PbSn2ZnS4 (P2/m)

PbSn2ZnS4 was modelled from PbSn2HgSe4 (P2/m) by replacing Hg by Zn, then replacing Se by S.

VASP relaxed the cell in r2SCAN, with PBE PAW potentials (S, Zn, Sn_d, Pb_d), a 450 eV cutoff, Gaussian smearing of 0.1 eV. A copy was also relaxed with PBEsol (VASP) and the machine-learned potential PET-OMat-S.

Computing times, on virtual CPUs of a shared Intel Xeon server
Method | k-points | One run
r2SCAN (VASP) | 5×8×5 | 3.5 min on 6 CPUs
PBEsol (VASP) | 5×8×5 | 3.4 min on 1 CPU
HSE06 (VASP) | 6×8×6 | 67 min on 16 CPUs
PET-OMat-S | n/a | under 1 s on 1 CPU
One run is the wall time to compute the 8-atom cell from scratch, at fixed geometry with those k-points, plus any analysis of its bands, orbitals and charges, which differs between methods. HSE06 (VASP) takes its exact exchange from every second k-point along each axis.

A machine-learned potential finds that this structure, once disturbed, distorts and gains at least 70 meV per atom. The formation energy's elemental references include the S8 molecule. The density of states is a broadened average over interpolated bands, and can be 20% or more from the value at the Fermi level itself.

The crystal is monoclinic, P2/m (No. 10), with a = 6.866 Å, b = 4.056 Å, c = 6.998 Å, β = 108.9°. Its sites are S 2m (0.240, 0, 0.732), 2n (0.233, 1/2, 0.279); Sn 1e (1/2, 1/2, 0), 1g (1/2, 0, 1/2); Zn 1f (0, 1/2, 1/2); Pb 1a (0, 0, 0).

Formation energy (eV/atom): r2SCAN gives −0.446, PBEsol gives −0.423, PET-OMat-S gives −0.400
Volume per atom (Å³): r2SCAN gives 23.04, PBEsol gives 22.21, PET-OMat-S gives 23.52
Bulk modulus (GPa): PET-OMat-S gives 54
Density of states at E_F (states/eV per atom): r2SCAN gives 0.06, PBEsol gives 0.10

It has no band gap in r2SCAN, and the states at the Fermi level are mainly Sn p, S p and Zn s. It has none in HSE06 either.

At 0 K, PET-OMat-S finds it unstable, with imaginary vibration at the zone centre (down to 121i cm⁻¹).